Tetragonal Na5AsO4Te from first principles

This crystal was derived from Ag5PO4Te (P4/nmm) by replacing Ag by Na, then replacing P by As.

The geometry is from HSE06 (our DFT code, 420 eV cutoff) under symmetry constraints. Single-point runs followed with mBJ (VASP). Values from r2SCAN (our DFT code) and the machine-learned potential MACE-MPA-0+D3(BJ) follow a separate relaxation.

Computing times, on virtual CPUs of a shared AMD EPYC server
Method | k-points | One run
HSE06 (our DFT code) | 3×3×3 | 37 s on 4 CPUs
r2SCAN (our DFT code) | 3×3×3 | 46 s on 1 CPU
mBJ (VASP) | 3×3×3 | not given
TASK (VASP) | 3×3×3 | not given
HISS (our DFT code) | 2×2×2 | 48 s on 2 CPUs
MACE-MPA-0+D3(BJ) | n/a | under 1 s on 1 CPU
One run is the wall time to compute the 22-atom cell from scratch, at fixed geometry with those k-points, plus any analysis of its bands, orbitals and charges, which differs between methods. Semilocal runs correct the energies, forces and stresses of HISS (our DFT code) for a coarse k-mesh, and a single run's time leaves them out.

Spin-orbit coupling is left out of the properties listed below, though the crystal holds Te.

Property | Method and value
Band gap (eV) | HSE06 gives 3.36, r2SCAN gives 2.94, mBJ gives 5.28
Formation energy (eV/atom) | HSE06 gives −1.545, r2SCAN gives −1.635, MACE-MPA-0+D3(BJ) gives −1.606
Volume per atom (Å³) | HSE06 gives 20.17, r2SCAN gives 19.99, MACE-MPA-0+D3(BJ) gives 19.74
Bulk modulus (GPa) | MACE-MPA-0+D3(BJ) gives 33
Harmonic-mean electron mass (m_e) | HSE06 gives 0.347, r2SCAN gives 0.348, mBJ gives 0.506
Shear modulus (GPa) | MACE-MPA-0+D3(BJ) gives 16
Debye temperature from elasticity (K) | MACE-MPA-0+D3(BJ) gives 284

In HSE06 the gap is indirect.

At 0 K, PBEsol in our DFT code finds no imaginary vibration at the zone centre.

{"space_group": "P4/nmm (No. 129, origin choice 1)", "abc_angstrom": [7.45, 7.45, 7.996], "angles": [90, 90, 90], "sites": [["O", "8i", 0, 0.1867, 0.1198], ["As", "2a", 0, 0, 0], ["Na", "2c", 0, 0.5, 0.0316], ["Na", "8j", 0.2336, 0.2664, 0.2807], ["Te", "2c", 0.5, 0, 0.4441]]}

As has 4 O at 1.69 Å.